Crystal record: Co3Ni2Cu3Al8 (Pmm2)

This crystal was built from Co3Pt2Cu3Al8 (Pmm2; itself made from PtNi3Al4 by substitution) by replacing Pt by Ni.

We optimised the atoms and lattice with plane-wave PBEsol in VASP, keeping the symmetry. We then ran SCAN (VASP) on the result. For comparison we relaxed it with the machine-learned potential MACE-MPA-0.

Computing times, on virtual CPUs of a shared Intel Xeon server
Method | k-points | One run
PBEsol (VASP) | 11×5×3 | 3.5 min on 12 CPUs
SCAN (VASP) | 11×5×3 | 28 min on 6 CPUs
MACE-MPA-0 | n/a | under 1 s on 1 CPU
One run is the wall time to compute the 16-atom cell from scratch, at fixed geometry with those k-points, plus any analysis of its bands, orbitals and charges, which differs between methods.

The density of states is a broadened average over interpolated bands, and can be 20% or more from the value at the Fermi level itself. Bulk Co3Ni2Cu3Al8 was computed with parallel spins. At its relaxed geometry under PBEsol, one antiparallel start ends within 15 meV per magnetic atom, so the true order is left open. The k-mesh alone can make changes of about 3% in the density of states, so its trend here is hardly resolved.

The crystal is orthorhombic (Pmm2). Its primitive cell in POSCAR format:
Co3Ni2Cu3Al8
1.0
-2.8581 0 0
0 -5.8089 0
0 0 11.5398
Al Co Cu Ni
8 3 3 2
Direct
0 0.7526 0.1295
0 0.7484 0.8848
0 0.7425 0.6177
0 0.7409 0.3679
0 0.2474 0.1295
0 0.2516 0.8848
0 0.2575 0.6177
0 0.2591 0.3679
0.5 0 0.2515
0.5 0.5 0.4958
0.5 0.5 0.2473
0.5 0 0.7507
0.5 0 0.4934
0.5 0.5 0.7516
0.5 0 0.0029
0.5 0.5 0.0068

Property | PBEsol | MACE-MPA-0 | SCAN
Formation energy (eV/atom) | −0.489 | −0.472 | n/a
Spin moment per atom (μB) | 0.05 | n/a | 0.12
Volume per atom (Å³) | 11.97 | 12.21 | n/a
Bulk modulus (GPa) | n/a | 161 | n/a
Density of states within 0.4 eV of E_F (states/eV per atom) | 0.39 | n/a | 0.32

It has no band gap in PBEsol. The force field EAM has no result, as it relaxes the crystal to another structure.

At 0 K, MACE-MPA-0 finds no imaginary vibration in a supercell of 32 atoms.